Relaxed structures: SiGe

Films of SiGe with (100) faces were cut to different thicknesses. Hydrogen caps every broken bond. Indices refer to the conventional cell of the ordered crystal (Pmma). On the cubic axes of the simpler crystal in which Si and Ge aren't told apart, (100) is of the type {110}. The in-plane lattice was held at the bulk's, and all atoms relaxed.

The (100) surface of SiGe (Pmma), 11.9 Å film, hydrogen-capped, relaxed in PBE (GPAW):
16
Lattice="3.974 0 0 0 5.6052 0 0 0 25.4054" pbc="T T F"
H 0 2.891 6.422
H 1.987 5.365 6.633
Ge 0 2.044 7.74
Si 1.987 0.681 7.827
Ge 0 3.539 9.708
Si 1.987 4.936 9.764
Si 1.987 0.668 11.722
Ge 0 2.068 11.704
Ge 0 3.537 13.701
Si 1.987 4.937 13.684
Si 1.987 0.669 15.641
Ge 0 2.066 15.697
Si 1.987 4.924 17.579
Ge 0 3.561 17.665
H 1.987 0.24 18.772
H 0 2.714 18.984

The (100) surface of SiGe (Pmma), 15.8 Å film, hydrogen-capped, relaxed in PBE (GPAW):
20
Lattice="3.974 0 0 0 5.6052 0 0 0 29.3659" pbc="T T F"
H 0 2.883 6.412
H 1.987 5.358 6.642
Ge 0 2.043 7.735
Si 1.987 0.68 7.831
Ge 0 3.54 9.701
Si 1.987 4.936 9.77
Si 1.987 0.668 11.73
Ge 0 2.068 11.695
Ge 0 3.538 13.687
Si 1.987 4.938 13.698
Si 1.987 0.667 15.668
Ge 0 2.067 15.679
Si 1.987 4.938 17.635
Ge 0 3.537 17.671
Si 1.987 0.669 19.596
Ge 0 2.065 19.665
Si 1.987 4.925 21.535
Ge 0 3.562 21.631
H 1.987 0.247 22.724
H 0 2.722 22.954
